Ag3AuO2 (R-3m)

The starting structure is a calculated one, made by putting other elements into a structure from the Materials Project or the Crystallography Open Database and relaxing it with the learned potential PET-OMat.

We optimised the atoms and lattice with plane-wave HSE06 in VASP, keeping the symmetry. For comparison we relaxed it with r2SCAN (VASP), the machine-learned potential MACE-MPA-0 and MS1 (VASP).

Computing times, on virtual CPUs of a shared Intel Xeon server
Method | k-points | One run
HSE06 (VASP) | 3×3×3 | 6.9 min on 1 CPU
r2SCAN (VASP) | 5×5×5 | 72 s on 1 CPU
MS1 (VASP) | 5×5×5 | 67 s on 1 CPU
LAK (VASP) | 5×5×5 | 2 min on 1 CPU
HSEsol (VASP) | 3×3×3 | 2.4 min on 2 CPUs
MACE-MPA-0 | n/a | under 1 s on 1 CPU
One run is the wall time to compute the 6-atom cell from scratch, at fixed geometry with those k-points, plus any analysis of its bands, orbitals and charges, which differs between methods. Semilocal runs correct the energies, forces and stresses of HSE06 (VASP) for a coarse k-mesh, and a single run's time leaves them out.

MS1 is a meta-GGA “made simple”, with one fitted parameter. MS1 typically makes a semiconductor's gap 0.6 eV too narrow. The HSE06 k-mesh is coarse, which can put its gap about 0.05 eV off.

The crystal is trigonal (R-3m). Its primitive cell in POSCAR format:
Ag3AuO2
1.0
3.4925 2.0164 2.5921
-3.4925 2.0164 2.5921
0 -4.0328 2.5921
O Ag Au
2 3 1
Direct
0.2425 0.2425 0.2425
0.7575 0.7575 0.7575
0 0 0.5
0.5 0 0
0 0.5 0
0.5 0.5 0.5

At 0 K, PBEsol in the program Quantum ESPRESSO finds almost no stiffness against one strain.

Property | Method and value
Band gap (eV) | HSE06 gives 1.59, r2SCAN gives 0.64, MS1 gives 0.55
Formation energy (eV/atom) | HSE06 gives −0.089, r2SCAN gives −0.171, MACE-MPA-0 gives −0.173, MS1 gives −0.060
Volume per atom (Å³) | HSE06 gives 18.25, r2SCAN gives 17.76, MACE-MPA-0 gives 18.64, MS1 gives 17.92
Bulk modulus (GPa) | MACE-MPA-0 gives 68
Harmonic-mean electron mass (m_e) | r2SCAN gives 1.102
Harmonic-mean hole mass (m_e) | r2SCAN gives 0.48, MS1 gives 0.45
Highest TO phonon at Γ (cm⁻¹) | MACE-MPA-0 gives 487

In HSE06 the valence edge is mainly Ag d and O p. LAK in the program VASP disagrees on the formation energy, giving −0.371 eV/atom.